Crystal record: Pd3GaBiS2 (R-3m)

The starting structure is that of Pd3Pb2S2 (R-3m), with Pb replaced by equal parts of Ga and Bi in one ordered arrangement.

The geometry is from PBE (GPAW, 500 eV cutoff) under symmetry constraints. Values from the machine-learned potential SevenNet-l3i5 follow a separate relaxation.

Computing times, on virtual CPUs of a shared server
Method | k-points | One run
PBE (GPAW) | 9×9×9 | 3.3 min on 2 CPUs
SevenNet-l3i5 | n/a | under 1 s on 1 CPU
One run is the wall time to compute the 7-atom cell from scratch, at fixed geometry with those k-points, plus any analysis of its bands, orbitals and charges, which differs between methods.

A machine-learned potential finds that this structure, once disturbed, distorts and gains at least 10 meV per atom. The density of states is a broadened average over interpolated bands, and can be 20% or more from the value at the Fermi level itself. The formation energy's elemental references include the S8 molecule. The k-mesh alone can make changes of about 3% in the density of states, so its trend here is hardly resolved.

The crystal is trigonal (R-3m). Its primitive cell in POSCAR format:
Pd3GaBiS2
1.0
0 -4.8439 3.2859
-2.8456 -4.8439 -1.6429
2.8456 -4.8439 -1.6429
S Ga Pd Bi
2 1 3 1
Direct
0.7131 0.7131 0.7131
0.2869 0.2869 0.2869
0.5 0.5 0.5
0 0 0.5
0.5 0 0
0 0.5 0
0 0 0

At 0 K, SevenNet-l3i5 finds it unstable, with imaginary vibration at the zone centre (down to 53i cm⁻¹).

Property | Method and value
Formation energy (eV/atom) | PBE gives −0.327, SevenNet-l3i5 gives −0.338
Volume per atom (Å³) | PBE gives 19.41, SevenNet-l3i5 gives 19.15
Bulk modulus (GPa) | SevenNet-l3i5 gives 47
Density of states at E_F (states/eV per atom) | PBE gives 0.43

It has no band gap in PBE, and the states at the Fermi level are mainly Pd d.